Relaxed structures: CaGa4O7

A uniaxial stress strained CaGa4O7 along [001]. Positive strain is tensile. The atoms and the rest of the lattice relaxed, so that the only stress is the imposed one.

CaGa4O7 (C2/c), -1% uniaxial strain along [001], relaxed in PBE (VASP):
{"group": "C2/c", "cell": {"a": 13.309, "b": 9.26, "c": 5.631, "beta": 104.23}, "sites": [["Ca", "4e", 0, 0.2914, 0.75], ["Ga", "8f", 0.1207, 0.0651, 0.2449], ["Ga", "8f", 0.1603, 0.4149, 0.3151], ["O", "4e", 0, 0.0353, 0.75], ["O", "8f", 0.1131, 0.2512, 0.1348], ["O", "8f", 0.1141, 0.4326, 0.5986], ["O", "8f", 0.1928, 0.0621, 0.5815]]}

CaGa4O7 (C2/c), -2% uniaxial strain along [001], relaxed in PBE (VASP):
{"group": "C2/c", "cell": {"a": 13.328, "b": 9.289, "c": 5.574, "beta": 103.96}, "sites": [["Ca", "4e", 0, 0.2913, 0.75], ["Ga", "8f", 0.1205, 0.0655, 0.2449], ["Ga", "8f", 0.1608, 0.4144, 0.3145], ["O", "4e", 0, 0.0349, 0.75], ["O", "8f", 0.1134, 0.251, 0.1342], ["O", "8f", 0.1143, 0.4325, 0.6001], ["O", "8f", 0.1926, 0.0632, 0.5834]]}

CaGa4O7 (C2/c), -3% uniaxial strain along [001], relaxed in PBE (VASP):
{"group": "C2/c", "cell": {"a": 13.347, "b": 9.32, "c": 5.517, "beta": 103.7}, "sites": [["Ca", "4e", 0, 0.2913, 0.75], ["Ga", "8f", 0.1202, 0.066, 0.2445], ["Ga", "8f", 0.1613, 0.4139, 0.3144], ["O", "4e", 0, 0.0346, 0.75], ["O", "8f", 0.1136, 0.2509, 0.1338], ["O", "8f", 0.1145, 0.4324, 0.6021], ["O", "8f", 0.1925, 0.0641, 0.5851]]}

CaGa4O7 (C2/c), -3% uniaxial strain along [001], other dimensions held, relaxed in PBE (VASP):
{"group": "C2/c", "cell": {"a": 13.262, "b": 9.233, "c": 5.517, "beta": 104.06}, "sites": [["Ca", "4e", 0, 0.2919, 0.75], ["Ga", "8f", 0.1202, 0.0652, 0.2433], ["Ga", "8f", 0.1611, 0.4137, 0.3141], ["O", "4e", 0, 0.0359, 0.75], ["O", "8f", 0.114, 0.2506, 0.1308], ["O", "8f", 0.1144, 0.4318, 0.6006], ["O", "8f", 0.1921, 0.0664, 0.585]]}
